Relaxed structures: GaAs

Shear strain was applied to GaAs between [110] and [001]. The strain is the decrease of the right angle between them, in hundredths of a radian. Only the atoms relaxed in the strained cells.

GaAs (F-43m), relaxed in PBE+D3 (SIESTA):
{"group": "F-43m", "cell": {"a": 5.749}, "sites": [["As", "4d", 0.25, 0.25, 0.75], ["Ga", "4a", 0, 0, 0]]}

GaAs (F-43m), +0.75% shear strain between [110] and [001], relaxed in PBEsol (GPAW):
{"group": "Cm", "cell": {"a": 6.944, "b": 4.023, "c": 4.023, "beta": 124.98}, "sites": [["As", "2a", 0.25, 0.5, 0.2507], ["Ga", "2a", 0, 0, 0.9993]]}

GaAs (F-43m), +0.75% shear strain between [110] and [001], relaxed in PBE+D3 (SIESTA):
{"group": "Cm", "cell": {"a": 7.017, "b": 4.066, "c": 4.066, "beta": 124.98}, "sites": [["As", "2a", 0.25, 0.5, 0.2507], ["Ga", "2a", 0, 0, 0.9993]]}

GaAs (F-43m), +1.5% shear strain between [110] and [001], relaxed in PBEsol (GPAW):
{"group": "Cm", "cell": {"a": 6.919, "b": 4.023, "c": 4.024, "beta": 124.69}, "sites": [["As", "2a", 0.25, 0.5, 0.2515], ["Ga", "2a", 0, 0, 0.9985]]}

GaAs (F-43m), +1.5% shear strain between [110] and [001], relaxed in PBE+D3 (SIESTA):
{"group": "Cm", "cell": {"a": 6.992, "b": 4.066, "c": 4.066, "beta": 124.69}, "sites": [["As", "2a", 0.25, 0.5, 0.2514], ["Ga", "2a", 0, 0, 0.9986]]}

GaAs (F-43m), +2.25% shear strain between [110] and [001], relaxed in PBEsol (GPAW):
{"group": "Cm", "cell": {"a": 6.895, "b": 4.023, "c": 4.024, "beta": 124.4}, "sites": [["As", "2a", 0.2499, 0.5, 0.2522], ["Ga", "2a", 0.0001, 0, 0.9978]]}

GaAs (F-43m), +2.25% shear strain between [110] and [001], relaxed in PBE+D3 (SIESTA):
{"group": "Cm", "cell": {"a": 6.967, "b": 4.066, "c": 4.066, "beta": 124.4}, "sites": [["As", "2a", 0.2499, 0.5, 0.2521], ["Ga", "2a", 0.0001, 0, 0.9979]]}
